Relaxed structures: FeCoPBr

Sheets with different numbers of (001) layers were taken from layered FeCoPBr, stacked as in the bulk. Indices refer to the conventional cell of the ordered crystal (Pmm2). On the tetragonal axes of the simpler crystal in which P and Br aren't told apart, (001) is of the type {001}. Each sheet stands free in vacuum, and its atoms and in-plane lattice relaxed.

A sheet of FeCoPBr (Pmm2), 1 layer, relaxed in rev-vdW-DF2 (VASP):
4
Lattice="3.7037 0 0 0 3.566 0 0 0 15.6574" pbc="T T F"
P 0 1.783 6.501
Co 1.852 1.783 7.579
Fe 0 0 7.752
Br 1.852 0 9.183

A sheet of FeCoPBr (Pmm2), 2 layers, relaxed in rev-vdW-DF2 (VASP):
8
Lattice="3.6829 0 0 0 3.599 0 0 0 20.8516" pbc="T T F"
P 0 1.799 6.504
Co 1.841 1.799 7.636
Fe 0 0 7.721
Br 1.841 0 9.153
P 0 1.799 11.692
Co 1.841 1.799 12.802
Fe 0 0 12.928
Br 1.841 0 14.371

A sheet of FeCoPBr (Pmm2), 3 layers, relaxed in rev-vdW-DF2 (VASP):
12
Lattice="3.6788 0 0 0 3.6022 0 0 0 26.0457" pbc="T T F"
P 0 1.801 6.494
Co 1.839 1.801 7.628
Fe 0 0 7.71
Br 1.839 0 9.144
P 0 1.801 11.691
Co 1.839 1.801 12.831
Fe 0 0 12.916
Br 1.839 0 14.352
P 0 1.801 16.895
Co 1.839 1.801 18.009
Fe 0 0 18.131
Br 1.839 0 19.576

A sheet of FeCoPBr (Pmm2), 4 layers, relaxed in rev-vdW-DF2 (VASP):
16
Lattice="3.6771 0 0 0 3.6054 0 0 0 31.2399" pbc="T T F"
P 0 1.803 6.504
Co 1.839 1.803 7.641
Fe 0 0 7.718
Br 1.839 0 9.153
P 0 1.803 11.694
Co 1.839 1.803 12.835
Fe 0 0 12.916
Br 1.839 0 14.353
P 0 1.803 16.884
Co 1.839 1.803 18.026
Fe 0 0 18.108
Br 1.839 0 19.544
P 0 1.803 22.08
Co 1.839 1.803 23.195
Fe 0 0 23.313
Br 1.839 0 24.759
